Relaxed structures: SiCO4

In SiCO4, every Si atom was replaced by Ge or Sn. Each began in the structure of SiCO4, and the atoms and the lattice relaxed within its symmetry.

SnCO4 (P21), relaxed in PBEsol (VASP):
{"group": "P2_1", "cell": {"a": 4.932, "b": 4.047, "c": 6.844, "beta": 90.69}, "sites": [["C", "2a", 0.0759, 0.8204, 0.9087], ["O", "2a", 0.0309, 0.2511, 0.2747], ["O", "2a", 0.0597, 0.1746, 0.937], ["O", "2a", 0.3438, 0.7375, 0.9175], ["O", "2a", 0.4714, 0.7581, 0.3888], ["Sn", "2a", 0.4317, 0.2583, 0.3191]]}

GeCO4 (P21), held on the lattice of SiCO4, relaxed in PBEsol (VASP):
{"group": "P2_1", "cell": {"a": 4.478, "b": 4.269, "c": 6.211, "beta": 90.23}, "sites": [["C", "2a", 0.0767, 0.1717, 0.0994], ["Ge", "2a", 0.4286, 0.8139, 0.6574], ["O", "2a", 0.0437, 0.7417, 0.7025], ["O", "2a", 0.0506, 0.8252, 0.073], ["O", "2a", 0.377, 0.2263, 0.1049], ["O", "2a", 0.467, 0.2212, 0.6079]]}
